Relaxed structures: Y4PtCu3

In Y4PtCu3, a fraction x of the Y atoms was replaced by La. Every composition used one cell of 8 atoms with 4 of these sites, and the atoms and the lattice relaxed.

Y4PtCu3 (Pmm2), relaxed in PBEsol (our DFT code):
{"group": "Pmm2", "cell": {"a": 3.72, "b": 4.403, "c": 10.259}, "sites": [["Cu", "1b", 0, 0.5, 0.5637], ["Cu", "1c", 0.5, 0, 0.2104], ["Cu", "1d", 0.5, 0.5, 0.0712], ["Pt", "1a", 0, 0, 0.7185], ["Y", "1a", 0, 0, 0.0002], ["Y", "1b", 0, 0.5, 0.2803], ["Y", "1c", 0.5, 0, 0.5024], ["Y", "1d", 0.5, 0.5, 0.7806]]}

Y4PtCu3 (Pmm2), relaxed in vdW-DF2 (VASP):
{"group": "Pmm2", "cell": {"a": 3.822, "b": 4.585, "c": 10.657}, "sites": [["Cu", "1b", 0, 0.5, 0.554], ["Cu", "1c", 0.5, 0, 0.2192], ["Cu", "1d", 0.5, 0.5, 0.0631], ["Pt", "1a", 0, 0, 0.7257], ["Y", "1a", 0, 0, 0.0025], ["Y", "1b", 0, 0.5, 0.2787], ["Y", "1c", 0.5, 0, 0.5046], ["Y", "1d", 0.5, 0.5, 0.7794]]}

Y4PtCu3 (Pmm2), relaxed in r2SCAN+rVV10 (our DFT code):
{"group": "Pmm2", "cell": {"a": 3.751, "b": 4.443, "c": 10.298}, "sites": [["Cu", "1b", 0, 0.5, 0.5637], ["Cu", "1c", 0.5, 0, 0.2105], ["Cu", "1d", 0.5, 0.5, 0.0709], ["Pt", "1a", 0, 0, 0.7187], ["Y", "1a", 0, 0, 0.0008], ["Y", "1b", 0, 0.5, 0.2797], ["Y", "1c", 0.5, 0, 0.5031], ["Y", "1d", 0.5, 0.5, 0.7798]]}

Y4PtCu3 (Pmm2), relaxed in HSE06 (our DFT code):
{"group": "Pmm2", "cell": {"a": 3.75, "b": 4.562, "c": 10.336}, "sites": [["Cu", "1b", 0, 0.5, 0.5637], ["Cu", "1c", 0.5, 0, 0.2115], ["Cu", "1d", 0.5, 0.5, 0.0699], ["Pt", "1a", 0, 0, 0.7188], ["Y", "1a", 0, 0, 0.9995], ["Y", "1b", 0, 0.5, 0.2799], ["Y", "1c", 0.5, 0, 0.5058], ["Y", "1d", 0.5, 0.5, 0.778]]}

Y4PtCu3 (Pmm2), relaxed in HISS+SOC (our DFT code):
{"group": "Pmm2", "cell": {"a": 3.742, "b": 4.598, "c": 10.311}, "sites": [["Cu", "1b", 0, 0.5, 0.5648], ["Cu", "1c", 0.5, 0, 0.2109], ["Cu", "1d", 0.5, 0.5, 0.0703], ["Pt", "1a", 0, 0, 0.7184], ["Y", "1a", 0, 0, 0.9989], ["Y", "1b", 0, 0.5, 0.2791], ["Y", "1c", 0.5, 0, 0.507], ["Y", "1d", 0.5, 0.5, 0.7778]]}

LaY3PtCu3 (Pmm2), relaxed in PBEsol (our DFT code):
{"group": "Pmm2", "cell": {"a": 3.739, "b": 4.435, "c": 10.501}, "sites": [["Cu", "1b", 0, 0.5, 0.5615], ["Cu", "1c", 0.5, 0, 0.2177], ["Cu", "1d", 0.5, 0.5, 0.0769], ["La", "1a", 0, 0, 0.9988], ["Pt", "1a", 0, 0, 0.7123], ["Y", "1b", 0, 0.5, 0.2858], ["Y", "1c", 0.5, 0, 0.5028], ["Y", "1d", 0.5, 0.5, 0.7715]]}

LaY3PtCu3 (Pmm2), relaxed in r2SCAN+rVV10 (our DFT code):
{"group": "Pmm2", "cell": {"a": 3.77, "b": 4.474, "c": 10.559}, "sites": [["Cu", "1b", 0, 0.5, 0.5613], ["Cu", "1c", 0.5, 0, 0.2183], ["Cu", "1d", 0.5, 0.5, 0.0765], ["La", "1a", 0, 0, 0.999], ["Pt", "1a", 0, 0, 0.7125], ["Y", "1b", 0, 0.5, 0.2857], ["Y", "1c", 0.5, 0, 0.5036], ["Y", "1d", 0.5, 0.5, 0.7702]]}

LaY3PtCu3 (Pmm2), relaxed in vdW-DF2 (SIESTA):
{"group": "Pmm2", "cell": {"a": 3.891, "b": 4.53, "c": 10.862}, "sites": [["Cu", "1b", 0, 0.5, 0.5531], ["Cu", "1c", 0.5, 0, 0.2266], ["Cu", "1d", 0.5, 0.5, 0.0726], ["La", "1a", 0, 0, 0.0012], ["Pt", "1a", 0, 0, 0.7164], ["Y", "1b", 0, 0.5, 0.2848], ["Y", "1c", 0.5, 0, 0.5033], ["Y", "1d", 0.5, 0.5, 0.7692]]}

La2Y2PtCu3 (Pmm2), relaxed in PBEsol (our DFT code):
{"group": "Pmm2", "cell": {"a": 3.857, "b": 4.457, "c": 10.506}, "sites": [["Cu", "1b", 0, 0.5, 0.5644], ["Cu", "1c", 0.5, 0, 0.2032], ["Cu", "1d", 0.5, 0.5, 0.0703], ["La", "1b", 0, 0.5, 0.2822], ["La", "1d", 0.5, 0.5, 0.7825], ["Pt", "1a", 0, 0, 0.7166], ["Y", "1a", 0, 0, 0.0014], ["Y", "1c", 0.5, 0, 0.5067]]}

La2Y2PtCu3 (Pmm2), relaxed in vdW-DF2 (VASP):
{"group": "Pmm2", "cell": {"a": 3.971, "b": 4.709, "c": 10.964}, "sites": [["Cu", "1b", 0, 0.5, 0.5533], ["Cu", "1c", 0.5, 0, 0.2138], ["Cu", "1d", 0.5, 0.5, 0.0606], ["La", "1b", 0, 0.5, 0.2793], ["La", "1d", 0.5, 0.5, 0.7799], ["Pt", "1a", 0, 0, 0.7261], ["Y", "1a", 0, 0, 0.0037], ["Y", "1c", 0.5, 0, 0.5106]]}

La2Y2PtCu3 (Pmm2), relaxed in r2SCAN+rVV10 (our DFT code):
{"group": "Pmm2", "cell": {"a": 3.898, "b": 4.509, "c": 10.527}, "sites": [["Cu", "1b", 0, 0.5, 0.5637], ["Cu", "1c", 0.5, 0, 0.2034], ["Cu", "1d", 0.5, 0.5, 0.07], ["La", "1b", 0, 0.5, 0.2817], ["La", "1d", 0.5, 0.5, 0.782], ["Pt", "1a", 0, 0, 0.7169], ["Y", "1a", 0, 0, 0.0021], ["Y", "1c", 0.5, 0, 0.5075]]}

La2Y2PtCu3 (Pmm2), relaxed in HSE06 (our DFT code):
{"group": "Pmm2", "cell": {"a": 3.922, "b": 4.627, "c": 10.558}, "sites": [["Cu", "1b", 0, 0.5, 0.5651], ["Cu", "1c", 0.5, 0, 0.2035], ["Cu", "1d", 0.5, 0.5, 0.0695], ["La", "1b", 0, 0.5, 0.2819], ["La", "1d", 0.5, 0.5, 0.7804], ["Pt", "1a", 0, 0, 0.7164], ["Y", "1a", 0, 0, 0], ["Y", "1c", 0.5, 0, 0.5104]]}

La2Y2PtCu3 (Pmm2), relaxed in HISS+SOC (our DFT code):
{"group": "Pmm2", "cell": {"a": 3.936, "b": 4.662, "c": 10.51}, "sites": [["Cu", "1b", 0, 0.5, 0.5666], ["Cu", "1c", 0.5, 0, 0.2023], ["Cu", "1d", 0.5, 0.5, 0.0699], ["La", "1b", 0, 0.5, 0.2817], ["La", "1d", 0.5, 0.5, 0.7809], ["Pt", "1a", 0, 0, 0.7154], ["Y", "1a", 0, 0, 0.9989], ["Y", "1c", 0.5, 0, 0.5116]]}

La3YPtCu3 (Pmm2), relaxed in PBEsol (our DFT code):
{"group": "Pmm2", "cell": {"a": 3.854, "b": 4.478, "c": 10.772}, "sites": [["Cu", "1b", 0, 0.5, 0.577], ["Cu", "1c", 0.5, 0, 0.2019], ["Cu", "1d", 0.5, 0.5, 0.0684], ["La", "1a", 0, 0, 0.9935], ["La", "1b", 0, 0.5, 0.2812], ["La", "1c", 0.5, 0, 0.5069], ["Pt", "1a", 0, 0, 0.7208], ["Y", "1d", 0.5, 0.5, 0.7776]]}

La3YPtCu3 (Pmm2), relaxed in r2SCAN+rVV10 (our DFT code):
{"group": "Pmm2", "cell": {"a": 3.863, "b": 4.536, "c": 10.909}, "sites": [["Cu", "1b", 0, 0.5, 0.5762], ["Cu", "1c", 0.5, 0, 0.2026], ["Cu", "1d", 0.5, 0.5, 0.0668], ["La", "1a", 0, 0, 0.9936], ["La", "1b", 0, 0.5, 0.2781], ["La", "1c", 0.5, 0, 0.5109], ["Pt", "1a", 0, 0, 0.7219], ["Y", "1d", 0.5, 0.5, 0.7771]]}

La3YPtCu3 (Pmm2), relaxed in vdW-DF2 (SIESTA):
{"group": "Pmm2", "cell": {"a": 4.024, "b": 4.57, "c": 11.298}, "sites": [["Cu", "1b", 0, 0.5, 0.5696], ["Cu", "1c", 0.5, 0, 0.2098], ["Cu", "1d", 0.5, 0.5, 0.0589], ["La", "1a", 0, 0, 0.9954], ["La", "1b", 0, 0.5, 0.2785], ["La", "1c", 0.5, 0, 0.5098], ["Pt", "1a", 0, 0, 0.7288], ["Y", "1d", 0.5, 0.5, 0.7763]]}

La4PtCu3 (Pmm2), relaxed in PBEsol (our DFT code):
{"group": "Pmm2", "cell": {"a": 3.961, "b": 4.494, "c": 10.8}, "sites": [["Cu", "1b", 0, 0.5, 0.5702], ["Cu", "1c", 0.5, 0, 0.2025], ["Cu", "1d", 0.5, 0.5, 0.0761], ["La", "1a", 0, 0, 0.9992], ["La", "1b", 0, 0.5, 0.2812], ["La", "1c", 0.5, 0, 0.5025], ["La", "1d", 0.5, 0.5, 0.7797], ["Pt", "1a", 0, 0, 0.7159]]}

La4PtCu3 (Pmm2), relaxed in vdW-DF2 (VASP):
{"group": "Pmm2", "cell": {"a": 4.062, "b": 4.783, "c": 11.466}, "sites": [["Cu", "1b", 0, 0.5, 0.5515], ["Cu", "1c", 0.5, 0, 0.2191], ["Cu", "1d", 0.5, 0.5, 0.0606], ["La", "1a", 0, 0, 0.0039], ["La", "1b", 0, 0.5, 0.2754], ["La", "1c", 0.5, 0, 0.5095], ["La", "1d", 0.5, 0.5, 0.7753], ["Pt", "1a", 0, 0, 0.7319]]}

La4PtCu3 (Pmm2), relaxed in r2SCAN+rVV10 (our DFT code):
{"group": "Pmm2", "cell": {"a": 3.971, "b": 4.57, "c": 10.915}, "sites": [["Cu", "1b", 0, 0.5, 0.5681], ["Cu", "1c", 0.5, 0, 0.2036], ["Cu", "1d", 0.5, 0.5, 0.0743], ["La", "1a", 0, 0, 0.0009], ["La", "1b", 0, 0.5, 0.2786], ["La", "1c", 0.5, 0, 0.5056], ["La", "1d", 0.5, 0.5, 0.7776], ["Pt", "1a", 0, 0, 0.7184]]}

La4PtCu3 (Pmm2), relaxed in HISS+SOC (our DFT code):
{"group": "Pmm2", "cell": {"a": 4.026, "b": 4.744, "c": 10.877}, "sites": [["Cu", "1b", 0, 0.5, 0.5724], ["Cu", "1c", 0.5, 0, 0.2026], ["Cu", "1d", 0.5, 0.5, 0.0742], ["La", "1a", 0, 0, 0.9966], ["La", "1b", 0, 0.5, 0.2786], ["La", "1c", 0.5, 0, 0.509], ["La", "1d", 0.5, 0.5, 0.7783], ["Pt", "1a", 0, 0, 0.7156]]}
